Relaxed structures: YScCS

In YScCS, every Y atom was replaced by La or Lu. Each began in the structure of YScCS, and the atoms and the lattice relaxed within its symmetry.

YScCS (R3m), relaxed in r2SCAN+SOC (our DFT code):
{"group": "R3m", "cell": {"a": 3.591, "c": 18.404}, "sites": [["C", "3a", 0, 0, 0.7401], ["S", "3a", 0, 0, 0.2308], ["Sc", "3a", 0, 0, 0.4731], ["Y", "3a", 0, 0, 0.0002]]}

YScCS (R3m), relaxed in MS-PBEl (VASP):
{"group": "R3m", "cell": {"a": 3.608, "c": 18.502}, "sites": [["C", "3a", 0, 0, 0.2604], ["S", "3a", 0, 0, 0.7692], ["Sc", "3a", 0, 0, 0.5268], ["Y", "3a", 0, 0, 0.9994]]}

YScCS (R3m), relaxed in HSE06 (our DFT code):
{"group": "R3m", "cell": {"a": 3.58, "c": 18.381}, "sites": [["C", "3a", 0, 0, 0.74], ["S", "3a", 0, 0, 0.2308], ["Sc", "3a", 0, 0, 0.4728], ["Y", "3a", 0, 0, 0.0006]]}

YScCS (R3m), relaxed in HSE12s (our DFT code):
{"group": "R3m", "cell": {"a": 3.579, "c": 18.373}, "sites": [["C", "3a", 0, 0, 0.74], ["S", "3a", 0, 0, 0.2307], ["Sc", "3a", 0, 0, 0.4728], ["Y", "3a", 0, 0, 0.0007]]}

LaScCS (R3m), relaxed in PBEsol (our DFT code):
{"group": "R3m", "cell": {"a": 3.668, "c": 19.071}, "sites": [["C", "3a", 0, 0, 0.7434], ["La", "3a", 0, 0, 0.0012], ["S", "3a", 0, 0, 0.2236], ["Sc", "3a", 0, 0, 0.476]]}

LaScCS (R3m), relaxed in r2SCAN+SOC (our DFT code):
{"group": "R3m", "cell": {"a": 3.714, "c": 19.305}, "sites": [["C", "3a", 0, 0, 0.257], ["La", "3a", 0, 0, 0.9979], ["S", "3a", 0, 0, 0.7766], ["Sc", "3a", 0, 0, 0.5243]]}

LaScCS (R3m), relaxed in MS-PBEl (VASP):
{"group": "R3m", "cell": {"a": 3.725, "c": 19.376}, "sites": [["C", "3a", 0, 0, 0.2579], ["La", "3a", 0, 0, 0.9973], ["S", "3a", 0, 0, 0.7764], ["Sc", "3a", 0, 0, 0.5243]]}

LaScCS (R3m), relaxed in HSE06 (our DFT code):
{"group": "R3m", "cell": {"a": 3.707, "c": 19.244}, "sites": [["C", "3a", 0, 0, 0.7427], ["La", "3a", 0, 0, 0.0025], ["S", "3a", 0, 0, 0.2235], ["Sc", "3a", 0, 0, 0.4755]]}

LaScCS (R3m), relaxed in HSE12s (our DFT code):
{"group": "R3m", "cell": {"a": 3.707, "c": 19.248}, "sites": [["C", "3a", 0, 0, 0.7428], ["La", "3a", 0, 0, 0.0026], ["S", "3a", 0, 0, 0.2233], ["Sc", "3a", 0, 0, 0.4755]]}

LuScCS (R3m), relaxed in PBEsol (our DFT code):
{"group": "R3m", "cell": {"a": 3.49, "c": 17.904}, "sites": [["C", "3a", 0, 0, 0.2617], ["Lu", "3a", 0, 0, 0.0003], ["S", "3a", 0, 0, 0.7669], ["Sc", "3a", 0, 0, 0.5269]]}

LuScCS (R3m), relaxed in r2SCAN+SOC (our DFT code):
{"group": "R3m", "cell": {"a": 3.527, "c": 18.109}, "sites": [["C", "3a", 0, 0, 0.7381], ["Lu", "3a", 0, 0, 0.0003], ["S", "3a", 0, 0, 0.2333], ["Sc", "3a", 0, 0, 0.4724]]}

LuScCS (R3m), relaxed in MS-PBEl (VASP):
{"group": "R3m", "cell": {"a": 3.542, "c": 18.206}, "sites": [["C", "3a", 0, 0, 0.7381], ["Lu", "3a", 0, 0, 0.0001], ["S", "3a", 0, 0, 0.2335], ["Sc", "3a", 0, 0, 0.4725]]}

LuScCS (R3m), relaxed in HSE06 (our DFT code):
{"group": "R3m", "cell": {"a": 3.532, "c": 18.167}, "sites": [["C", "3a", 0, 0, 0.7387], ["Lu", "3a", 0, 0, 0.0007], ["S", "3a", 0, 0, 0.2327], ["Sc", "3a", 0, 0, 0.4721]]}

LuScCS (R3m), relaxed in HSE12s (our DFT code):
{"group": "R3m", "cell": {"a": 3.534, "c": 18.173}, "sites": [["C", "3a", 0, 0, 0.2612], ["Lu", "3a", 0, 0, 0.9992], ["S", "3a", 0, 0, 0.7675], ["Sc", "3a", 0, 0, 0.5279]]}

LaScCS (R3m), held on the lattice of YScCS, relaxed in r2SCAN (our DFT code):
{"group": "R3m", "cell": {"a": 3.591, "c": 18.405}, "sites": [["C", "3a", 0, 0, 0.2557], ["La", "3a", 0, 0, 0.9996], ["S", "3a", 0, 0, 0.7767], ["Sc", "3a", 0, 0, 0.5237]]}

LaScCS (R3m), held on the lattice of YScCS, relaxed in PBEsol (our DFT code):
{"group": "R3m", "cell": {"a": 3.551, "c": 18.178}, "sites": [["C", "3a", 0, 0, 0.255], ["La", "3a", 0, 0, 0.0008], ["S", "3a", 0, 0, 0.7766], ["Sc", "3a", 0, 0, 0.5234]]}

LaScCS (R3m), held on the lattice of YScCS, relaxed in MS-PBEl (VASP):
{"group": "R3m", "cell": {"a": 3.608, "c": 18.502}, "sites": [["C", "3a", 0, 0, 0.2566], ["La", "3a", 0, 0, 0.9991], ["S", "3a", 0, 0, 0.7762], ["Sc", "3a", 0, 0, 0.5238]]}

LaScCS (R3m), held on the lattice of YScCS, relaxed in HSE06 (our DFT code):
{"group": "R3m", "cell": {"a": 3.58, "c": 18.38}, "sites": [["C", "3a", 0, 0, 0.256], ["La", "3a", 0, 0, 0.9992], ["S", "3a", 0, 0, 0.7765], ["Sc", "3a", 0, 0, 0.524]]}

LaScCS (R3m), held on the lattice of YScCS, relaxed in HSE12s (our DFT code):
{"group": "R3m", "cell": {"a": 3.579, "c": 18.372}, "sites": [["C", "3a", 0, 0, 0.744], ["La", "3a", 0, 0, 0.0009], ["S", "3a", 0, 0, 0.2233], ["Sc", "3a", 0, 0, 0.476]]}
